Relaxed structures: MgMnGe

The outermost plane of Mg on both faces of a (100) film of MgMnGe was replaced by Zn, Ga or In. The film has 12 atoms in its cell. They relaxed, at the in-plane lattice that an earlier step gave it.

A (100) film of MgMnGe, about 8 Å thick, spin-polarized, relaxed in PBEsol (GPAW):
12
Lattice="3.829 0 0 0 6.4515 0 0 0 18.7416" pbc="T T F"
Ge 0 4.727 6.361
Mg 0 1.082 6.481
Mn 1.915 3.316 6.645
Ge 1.915 1.655 8.433
Mn 0 3.227 8.443
Mg 1.915 5.395 8.373
Mn 1.915 3.225 10.298
Ge 0 4.797 10.309
Mg 0 1.056 10.369
Mn 0 3.135 12.097
Mg 1.915 5.37 12.261
Ge 1.915 1.725 12.38

A (100) film of MgMnGe, about 8 Å thick, with Zn for the outermost Mg, spin-polarized, relaxed in PBEsol (GPAW):
12
Lattice="3.829 0 0 0 6.4515 0 0 0 18.977" pbc="T T F"
Ge 0 4.876 6.502
Mn 1.915 3.338 6.703
Zn 0 0.953 7.058
Mn 0 3.22 8.474
Mg 1.915 5.409 8.478
Ge 1.915 1.713 8.609
Ge 0 4.738 10.368
Mg 0 1.042 10.499
Mn 1.915 3.231 10.503
Zn 1.915 5.498 11.919
Mn 0 3.113 12.274
Ge 1.915 1.576 12.475

A (100) film of MgMnGe, about 8 Å thick, with Ga for the outermost Mg, spin-polarized, relaxed in PBEsol (GPAW):
12
Lattice="3.829 0 0 0 6.4515 0 0 0 18.977" pbc="T T F"
Ge 0 4.735 6.434
Mn 1.915 3.238 6.683
Ga 0 1.106 6.762
Mg 1.915 5.378 8.409
Mn 0 3.216 8.55
Ge 1.915 1.626 8.597
Mn 1.915 3.236 10.427
Ge 0 4.826 10.38
Mg 0 1.074 10.568
Ga 1.915 5.345 12.215
Mn 0 3.214 12.294
Ge 1.915 1.717 12.543

A (100) film of MgMnGe, about 8 Å thick, with In for the outermost Mg, spin-polarized, relaxed in PBEsol (GPAW):
12
Lattice="3.829 0 0 0 6.4515 0 0 0 18.977" pbc="T T F"
In 0 1.071 6.421
Ge 0 4.638 6.397
Mn 1.915 3.213 6.669
Mg 1.915 5.359 8.409
Ge 1.915 1.631 8.579
Mn 0 3.206 8.558
Mn 1.915 3.246 10.419
Ge 0 4.82 10.398
Mg 0 1.093 10.568
Mn 0 3.239 12.308
Ge 1.915 1.813 12.58
In 1.915 5.381 12.556
